Relaxed structures: ZrTiSi2

The amount of Nb in ZrTiSi2 was varied, by putting it in place of one Zr atom (site 2 of 2) in cells of 32 and 16 atoms. In each cell the atoms and the lattice relaxed.

ZrTiSi2 (Pmc21), relaxed in r2SCAN (VASP):
{"group": "Pmc2_1", "cell": {"a": 3.716, "b": 10.302, "c": 6.798}, "sites": [["Si", "2a", 0, 0.0462, 0.039], ["Si", "2a", 0, 0.4372, 0.5459], ["Si", "2b", 0.5, 0.1847, 0.9488], ["Si", "2b", 0.5, 0.2939, 0.4658], ["Ti", "2a", 0, 0.1843, 0.6787], ["Ti", "2b", 0.5, 0.0602, 0.3165], ["Zr", "2a", 0, 0.3067, 0.1753], ["Zr", "2b", 0.5, 0.4366, 0.8299]]}

ZrTiSi2 (Pmc21), relaxed in PBEsol (Quantum ESPRESSO):
{"group": "Pmc2_1", "cell": {"a": 3.7, "b": 10.233, "c": 6.737}, "sites": [["Si", "2a", 0, 0.0453, 0.0387], ["Si", "2a", 0, 0.438, 0.5463], ["Si", "2b", 0.5, 0.1856, 0.9486], ["Si", "2b", 0.5, 0.2929, 0.4659], ["Ti", "2a", 0, 0.1849, 0.6792], ["Ti", "2b", 0.5, 0.0598, 0.3157], ["Zr", "2a", 0, 0.3064, 0.1756], ["Zr", "2b", 0.5, 0.4371, 0.8301]]}

Nb substituting for Zr (site 2 of 2) in ZrTiSi2 (Pmc21), 12.5% Nb, relaxed in r2SCAN (VASP):
32
Lattice="-7.4244 0 0 3.7122 0.0077 6.756 0 10.2679 0.0117" pbc="T T T"
Si -3.71 0.475 0.259
Si -0.002 0.475 0.259
Si -3.732 5.777 0.353
Si 0.02 5.777 0.353
Zr -3.718 3.151 1.185
Zr 0.006 3.151 1.185
Ti -3.71 8.369 1.227
Ti -0.002 8.369 1.227
Ti -5.568 0.616 2.13
Ti -1.856 0.622 2.139
Nb -5.568 5.784 2.231
Zr -1.856 5.794 2.242
Si -5.568 8.335 3.027
Si -5.568 3.035 3.14
Si -1.856 3.033 3.139
Si -1.856 8.379 3.053
Si -3.732 4.509 3.672
Si 0.02 4.509 3.672
Si -3.719 9.79 3.653
Si 0.007 9.79 3.653
Ti -3.716 1.91 4.574
Ti 0.004 1.91 4.574
Zr -3.718 7.116 4.577
Zr 0.006 7.116 4.577
Ti 1.856 9.644 5.527
Ti -1.856 9.654 5.528
Zr -1.856 4.504 5.601
Zr 1.856 4.505 5.618
Si -1.856 1.904 6.398
Si 1.856 1.904 6.406
Si 1.856 7.251 6.549
Si -1.856 7.251 6.555

Nb substituting for Zr (site 2 of 2) in ZrTiSi2 (Pmc21), 12.5% Nb, relaxed in PBEsol (Quantum ESPRESSO):
32
Lattice="-7.391 0 0 3.6955 0.0079 6.6957 0 10.204 0.0119" pbc="T T T"
Si -3.693 0.463 0.257
Si -0.002 0.463 0.257
Si -3.715 5.733 0.352
Si 0.019 5.733 0.352
Zr -3.701 3.129 1.175
Zr 0.006 3.129 1.175
Ti -3.693 8.312 1.217
Ti -0.003 8.312 1.217
Ti -5.543 0.609 2.108
Ti -1.848 0.616 2.117
Nb -5.543 5.744 2.214
Zr -1.848 5.755 2.224
Si -5.543 8.275 2.999
Si -1.848 8.319 3.024
Si -5.543 3.004 3.113
Si -1.848 3.005 3.111
Si -3.715 4.488 3.643
Si 0.019 4.488 3.643
Si -3.702 9.739 3.62
Si 0.007 9.739 3.62
Ti -3.699 1.903 4.535
Ti 0.004 1.903 4.535
Zr -3.701 7.074 4.537
Zr 0.005 7.074 4.537
Ti -1.848 9.597 5.476
Ti 1.848 9.588 5.475
Zr -1.848 4.48 5.553
Zr 1.848 4.482 5.569
Si -1.848 1.901 6.338
Si 1.848 1.901 6.346
Si -1.848 7.216 6.494
Si 1.848 7.216 6.49

Nb substituting for Zr (site 2 of 2) in ZrTiSi2 (Pmc21), 25% Nb, relaxed in r2SCAN (VASP):
16
Lattice="-3.705 0 0 0 -0.0154 -6.7188 0 -10.238 -0.0232" pbc="T T T"
Si 0 -9.78 -6.487
Si 0 -4.493 -6.351
Zr 0 -7.108 -5.567
Ti 0 -1.913 -5.504
Ti -1.853 -9.634 -4.619
Nb -1.853 -4.475 -4.507
Si -1.853 -1.933 -3.71
Si -1.853 -7.209 -3.629
Si 0 -5.74 -3.105
Si 0 -0.495 -3.099
Ti 0 -8.333 -2.208
Zr 0 -3.161 -2.176
Zr -1.853 -5.743 -1.159
Ti -1.853 -0.636 -1.232
Si -1.853 -8.349 -0.386
Si -1.853 -3.025 -0.199

Nb substituting for Zr (site 2 of 2) in ZrTiSi2 (Pmc21), 25% Nb, relaxed in PBEsol (Quantum ESPRESSO):
16
Lattice="-3.6883 0 0 0 -0.0156 -6.6621 0 -10.177 -0.0236" pbc="T T T"
Si 0 -9.731 -6.432
Si 0 -4.475 -6.299
Zr 0 -7.068 -5.521
Ti 0 -1.906 -5.457
Ti -1.844 -9.579 -4.583
Nb -1.844 -4.452 -4.467
Si -1.844 -1.929 -3.68
Si -1.844 -7.179 -3.598
Si 0 -5.7 -3.074
Si 0 -0.481 -3.072
Ti 0 -8.28 -2.188
Zr 0 -3.14 -2.157
Ti -1.844 -0.629 -1.224
Zr -1.844 -5.706 -1.148
Si -1.844 -8.29 -0.385
Si -1.844 -2.996 -0.201
